Computed properties of Ta2Ru4NiRh (P4/mmm)

Ta2Ru4NiRh was modelled from TaRu2Ni (P4/mmm) by making a 1 + 1 superlattice of Ni and Co (001) planes, then replacing Co by Rh.

VASP relaxed the cell in r2SCAN, with PBE PAW potentials (Ni, Ru_pv, Rh_pv, Ta_pv), a 500 eV cutoff, Gaussian smearing of 0.1 eV. A copy was also relaxed with the machine-learned potential SevenNet-0.

Computing times, on virtual CPUs of a shared AMD EPYC server
Method | k-points | One run
r2SCAN (VASP) | 10×10×5 | 3.9 min on 6 CPUs
TM (VASP) | 10×10×5 | 5.8 min on 4 CPUs
SevenNet-0 | n/a | under 1 s on 1 CPU
One run is the wall time to compute the 8-atom cell from scratch, at fixed geometry with those k-points, plus any analysis of its bands, orbitals and charges, which differs between methods.

The properties listed below are for a state with no moment on Ni. The density of states is a broadened average over interpolated bands, and can be 20% or more from the value at the Fermi level itself.

Property | Method and value
Formation energy (eV/atom) | r2SCAN gives −0.317, SevenNet-0 gives −0.255
Volume per atom (Å³) | r2SCAN gives 14.15, SevenNet-0 gives 14.53
Bulk modulus (GPa) | SevenNet-0 gives 255
Density of states at E_F (states/eV per atom) | r2SCAN gives 0.89

It has no band gap in r2SCAN, and the states at the Fermi level are mainly Ru d.

At 0 K, SevenNet-0 finds no imaginary vibration in a supercell of 32 atoms.

The crystal is tetragonal (P4/mmm). Its primitive cell in extended XYZ format, in Å:
8
Lattice="0 2.7227 -2.7227 0 2.7227 2.7227 7.6327 0 0" pbc="T T T"
Rh 0 2.723 0
Ni 3.816 2.723 0
Ru 1.958 1.361 1.361
Ru 5.675 1.361 1.361
Ru 1.958 1.361 -1.361
Ru 5.675 1.361 -1.361
Ta 0 0 0
Ta 3.816 0 0